Relaxed structures: Ba2ZrPdO6

In Ba2ZrPdO6, every Zr atom was replaced by Ti or Hf. Each began in the structure of Ba2ZrPdO6, and the atoms and the lattice relaxed within its symmetry.

Ba2ZrPdO6 (Fm-3m), relaxed in BEEF-vdW (VASP):
{"group": "Fm-3m", "cell": {"a": 8.287}, "sites": [["Ba", "8c", 0.25, 0.25, 0.25], ["O", "24e", 0, 0, 0.2471], ["Pd", "4a", 0, 0, 0], ["Zr", "4b", 0, 0, 0.5]]}

Ba2ZrPdO6 (Fm-3m), relaxed in rSCAN (VASP):
{"group": "Fm-3m", "cell": {"a": 8.185}, "sites": [["Ba", "8c", 0.25, 0.25, 0.25], ["O", "24e", 0, 0, 0.246], ["Pd", "4a", 0, 0, 0], ["Zr", "4b", 0, 0, 0.5]]}

Ba2TiPdO6 (Fm-3m), relaxed in PBEsol (VASP):
{"group": "Fm-3m", "cell": {"a": 7.949}, "sites": [["Ba", "8c", 0.25, 0.25, 0.25], ["O", "24e", 0, 0, 0.2529], ["Pd", "4a", 0, 0, 0], ["Ti", "4b", 0, 0, 0.5]]}

Ba2TiPdO6 (Fm-3m), relaxed in BEEF-vdW (VASP):
{"group": "Fm-3m", "cell": {"a": 8.111}, "sites": [["Ba", "8c", 0.25, 0.25, 0.25], ["O", "24e", 0, 0, 0.2543], ["Pd", "4a", 0, 0, 0], ["Ti", "4b", 0, 0, 0.5]]}

Ba2TiPdO6 (Fm-3m), relaxed in rSCAN (VASP):
{"group": "Fm-3m", "cell": {"a": 8.002}, "sites": [["Ba", "8c", 0.25, 0.25, 0.25], ["O", "24e", 0, 0, 0.2533], ["Pd", "4a", 0, 0, 0], ["Ti", "4b", 0, 0, 0.5]]}

Ba2HfPdO6 (Fm-3m), relaxed in PBEsol (VASP):
{"group": "Fm-3m", "cell": {"a": 8.104}, "sites": [["Ba", "8c", 0.25, 0.25, 0.25], ["Hf", "4b", 0, 0, 0.5], ["O", "24e", 0, 0, 0.2468], ["Pd", "4a", 0, 0, 0]]}

Ba2HfPdO6 (Fm-3m), relaxed in BEEF-vdW (VASP):
{"group": "Fm-3m", "cell": {"a": 8.258}, "sites": [["Ba", "8c", 0.25, 0.25, 0.25], ["Hf", "4b", 0, 0, 0.5], ["O", "24e", 0, 0, 0.2484], ["Pd", "4a", 0, 0, 0]]}

Ba2HfPdO6 (Fm-3m), relaxed in rSCAN (VASP):
{"group": "Fm-3m", "cell": {"a": 8.149}, "sites": [["Ba", "8c", 0.25, 0.25, 0.25], ["Hf", "4b", 0, 0, 0.5], ["O", "24e", 0, 0, 0.2474], ["Pd", "4a", 0, 0, 0]]}

Ba2TiPdO6 (Fm-3m), held on the lattice of Ba2ZrPdO6, relaxed in r2SCAN (our DFT code):
{"group": "Fm-3m", "cell": {"a": 8.191}, "sites": [["Ba", "8c", 0.25, 0.25, 0.25], ["O", "24e", 0, 0, 0.254], ["Pd", "4a", 0, 0, 0], ["Ti", "4b", 0, 0, 0.5]]}

Ba2TiPdO6 (Fm-3m), held on the lattice of Ba2ZrPdO6, relaxed in PBEsol (VASP):
{"group": "Fm-3m", "cell": {"a": 8.134}, "sites": [["Ba", "8c", 0.25, 0.25, 0.25], ["O", "24e", 0, 0, 0.2534], ["Pd", "4a", 0, 0, 0], ["Ti", "4b", 0, 0, 0.5]]}

Ba2TiPdO6 (Fm-3m), held on the lattice of Ba2ZrPdO6, relaxed in BEEF-vdW (VASP):
{"group": "Fm-3m", "cell": {"a": 8.287}, "sites": [["Ba", "8c", 0.25, 0.25, 0.25], ["O", "24e", 0, 0, 0.2553], ["Pd", "4a", 0, 0, 0], ["Ti", "4b", 0, 0, 0.5]]}

Ba2TiPdO6 (Fm-3m), held on the lattice of Ba2ZrPdO6, relaxed in rSCAN (VASP):
{"group": "Fm-3m", "cell": {"a": 8.185}, "sites": [["Ba", "8c", 0.25, 0.25, 0.25], ["O", "24e", 0, 0, 0.254], ["Pd", "4a", 0, 0, 0], ["Ti", "4b", 0, 0, 0.5]]}
